Relaxed structures: Pt5Cu

The crystal structure of Pt5Cu was changed from Cmmm to P4/mmm, P-62m or Amm2. The composition was held, and the atoms and the lattice relaxed within each structure's symmetry.

Pt5Cu (Amm2), relaxed in PBEsol (VASP):
{"group": "Amm2", "cell": {"a": 4.571, "b": 2.717, "c": 14.085}, "sites": [["Cu", "2b", 0.5, 0, 0.4438], ["Pt", "2a", 0, 0, 0.3331], ["Pt", "2a", 0, 0, 0.6654], ["Pt", "2a", 0, 0, 0.9977], ["Pt", "2b", 0.5, 0, 0.1053], ["Pt", "2b", 0.5, 0, 0.7824]]}
